Relaxed structures: Zr2Ni

In Zr2Ni, every Zr atom was replaced by In, Hf or Ta. Each began in the structure of Zr2Ni, and the atoms and the lattice relaxed within its symmetry.

In2Ni (I4/mcm), relaxed in LDA (SIESTA):
{"group": "I4/mcm", "cell": {"a": 6.291, "c": 5.304}, "sites": [["In", "8h", 0.1714, 0.3286, 0], ["Ni", "4a", 0, 0, 0.25]]}

In2Ni (I4/mcm), held on the lattice of Zr2Ni, relaxed in PBEsol (our DFT code):
{"group": "I4/mcm", "cell": {"a": 6.423, "c": 5.145}, "sites": [["In", "8h", 0.1683, 0.3317, 0.5], ["Ni", "4a", 0, 0, 0.25]]}

In2Ni (I4/mcm), held on the lattice of Zr2Ni, relaxed in PBE (VASP):
{"group": "I4/mcm", "cell": {"a": 6.5, "c": 5.239}, "sites": [["In", "8h", 0.1684, 0.3316, 0.5], ["Ni", "4a", 0, 0, 0.25]]}
